Relaxed structures: ZrN

A uniaxial stress strained ZrN along [0001]. Positive strain is tensile. The atoms and the rest of the lattice relaxed, so that the only stress is the imposed one.

ZrN (P63/mmc), relaxed in rev-vdW-DF2 (CP2K):
{"group": "P6_3/mmc", "cell": {"a": 3.193, "c": 5.498}, "sites": [["N", "2a", 0, 0, 0], ["Zr", "2c", "1/3", "2/3", 0.25]]}

ZrN (P63/mmc), -1% uniaxial strain along [0001], relaxed in PBEsol (Quantum ESPRESSO):
{"group": "P6_3/mmc", "cell": {"a": 3.169, "c": 5.383}, "sites": [["N", "2a", 0, 0, 0], ["Zr", "2c", "1/3", "2/3", 0.25]]}

ZrN (P63/mmc), -1% uniaxial strain along [0001], relaxed in r2SCAN (VASP):
{"group": "P6_3/mmc", "cell": {"a": 3.193, "c": 5.434}, "sites": [["N", "2a", 0, 0, 0], ["Zr", "2c", "1/3", "2/3", 0.25]]}

ZrN (P63/mmc), -1% uniaxial strain along [0001], relaxed in rev-vdW-DF2 (CP2K):
{"group": "P6_3/mmc", "cell": {"a": 3.199, "c": 5.443}, "sites": [["N", "2a", 0, 0, 0], ["Zr", "2c", "1/3", "2/3", 0.25]]}

ZrN (P63/mmc), -0.5% uniaxial strain along [0001], relaxed in PBEsol (Quantum ESPRESSO):
{"group": "P6_3/mmc", "cell": {"a": 3.166, "c": 5.41}, "sites": [["N", "2a", 0, 0, 0], ["Zr", "2c", "1/3", "2/3", 0.25]]}

ZrN (P63/mmc), -0.5% uniaxial strain along [0001], relaxed in rev-vdW-DF2 (CP2K):
{"group": "P6_3/mmc", "cell": {"a": 3.196, "c": 5.47}, "sites": [["N", "2a", 0, 0, 0], ["Zr", "2c", "1/3", "2/3", 0.25]]}

ZrN (P63/mmc), +0.5% uniaxial strain along [0001], relaxed in PBEsol (Quantum ESPRESSO):
{"group": "P6_3/mmc", "cell": {"a": 3.16, "c": 5.464}, "sites": [["N", "2a", 0, 0, 0], ["Zr", "2c", "1/3", "2/3", 0.25]]}

ZrN (P63/mmc), +0.5% uniaxial strain along [0001], relaxed in rev-vdW-DF2 (CP2K):
{"group": "P6_3/mmc", "cell": {"a": 3.189, "c": 5.525}, "sites": [["N", "2a", 0, 0, 0], ["Zr", "2c", "1/3", "2/3", 0.25]]}

ZrN (P63/mmc), +1% uniaxial strain along [0001], relaxed in PBEsol (Quantum ESPRESSO):
{"group": "P6_3/mmc", "cell": {"a": 3.157, "c": 5.492}, "sites": [["N", "2a", 0, 0, 0], ["Zr", "2c", "1/3", "2/3", 0.25]]}

ZrN (P63/mmc), +1% uniaxial strain along [0001], relaxed in rev-vdW-DF2 (CP2K):
{"group": "P6_3/mmc", "cell": {"a": 3.186, "c": 5.553}, "sites": [["N", "2a", 0, 0, 0], ["Zr", "2c", "1/3", "2/3", 0.25]]}

ZrN (P63/mmc), +1% uniaxial strain along [0001], other dimensions held, relaxed in PBEsol (Quantum ESPRESSO):
{"group": "P6_3/mmc", "cell": {"a": 3.163, "c": 5.492}, "sites": [["N", "2a", 0, 0, 0], ["Zr", "2c", "1/3", "2/3", 0.25]]}

ZrN (P63/mmc), +1% uniaxial strain along [0001], other dimensions held, relaxed in rev-vdW-DF2 (CP2K):
{"group": "P6_3/mmc", "cell": {"a": 3.193, "c": 5.553}, "sites": [["N", "2a", 0, 0, 0], ["Zr", "2c", "1/3", "2/3", 0.25]]}
